Relaxed structures: AlWCN

In AlWCN, every N atom was replaced by O or As. Each began in the structure of AlWCN, and the atoms and the lattice relaxed within its symmetry.

AlWCN (P3m1), relaxed in LAK (VASP):
{"group": "P3m1", "cell": {"a": 3.129, "c": 5.664}, "sites": [["Al", "1a", 0, 0, 0.8832], ["C", "1a", 0, 0, 0.5232], ["N", "1c", "2/3", "1/3", 0.9853], ["W", "1c", "2/3", "1/3", 0.3583]]}

AlWCO (P3m1), unstable to distortion according to a learned potential, relaxed in r2SCAN (our DFT code):
{"group": "P3m1", "cell": {"a": 3.001, "c": 5.966}, "sites": [["Al", "1a", 0, 0, 0.8725], ["C", "1a", 0, 0, 0.5495], ["O", "1c", "2/3", "1/3", 0.9669], ["W", "1c", "2/3", "1/3", 0.3611]]}

AlWCO (P3m1), unstable to distortion according to a learned potential, relaxed in PBE (VASP):
{"group": "P3m1", "cell": {"a": 3.016, "c": 6.031}, "sites": [["Al", "1a", 0, 0, 0.8695], ["C", "1a", 0, 0, 0.5487], ["O", "1c", "2/3", "1/3", 0.9697], ["W", "1c", "2/3", "1/3", 0.3621]]}

AlWCO (P3m1), unstable to distortion according to a learned potential, relaxed in LAK (VASP):
{"group": "P3m1", "cell": {"a": 3.018, "c": 6.02}, "sites": [["Al", "1a", 0, 0, 0.873], ["C", "1a", 0, 0, 0.5515], ["O", "1c", "2/3", "1/3", 0.9618], ["W", "1c", "2/3", "1/3", 0.3637]]}

AlWCAs (P3m1), relaxed in r2SCAN (our DFT code):
{"group": "P3m1", "cell": {"a": 3.612, "c": 5.668}, "sites": [["Al", "1a", 0, 0, 0.8118], ["As", "1c", "2/3", "1/3", 0.0169], ["C", "1a", 0, 0, 0.4561], ["W", "1c", "2/3", "1/3", 0.4651]]}

AlWCAs (P3m1), relaxed in PBE (VASP):
{"group": "P3m1", "cell": {"a": 3.613, "c": 5.768}, "sites": [["Al", "1a", 0, 0, 0.8076], ["As", "1c", "2/3", "1/3", 0.0229], ["C", "1a", 0, 0, 0.4546], ["W", "1c", "2/3", "1/3", 0.4649]]}

AlWCAs (P3m1), relaxed in LAK (VASP):
{"group": "P3m1", "cell": {"a": 3.644, "c": 5.701}, "sites": [["Al", "1a", 0, 0, 0.8118], ["As", "1c", "2/3", "1/3", 0.0137], ["C", "1a", 0, 0, 0.4575], ["W", "1c", "2/3", "1/3", 0.4669]]}

AlWCO (P3m1), held on the lattice of AlWCN, relaxed in r2SCAN (our DFT code):
{"group": "P3m1", "cell": {"a": 3.111, "c": 5.64}, "sites": [["Al", "1a", 0, 0, 0.8897], ["C", "1a", 0, 0, 0.5454], ["O", "1c", "2/3", "1/3", 0.9581], ["W", "1c", "2/3", "1/3", 0.3568]]}

AlWCO (P3m1), held on the lattice of AlWCN, relaxed in PBE (VASP):
{"group": "P3m1", "cell": {"a": 3.124, "c": 5.678}, "sites": [["Al", "1a", 0, 0, 0.8873], ["C", "1a", 0, 0, 0.5449], ["O", "1c", "2/3", "1/3", 0.9601], ["W", "1c", "2/3", "1/3", 0.3577]]}

AlWCO (P3m1), held on the lattice of AlWCN, relaxed in LAK (VASP):
{"group": "P3m1", "cell": {"a": 3.129, "c": 5.664}, "sites": [["Al", "1a", 0, 0, 0.892], ["C", "1a", 0, 0, 0.5465], ["O", "1c", "2/3", "1/3", 0.9541], ["W", "1c", "2/3", "1/3", 0.3574]]}
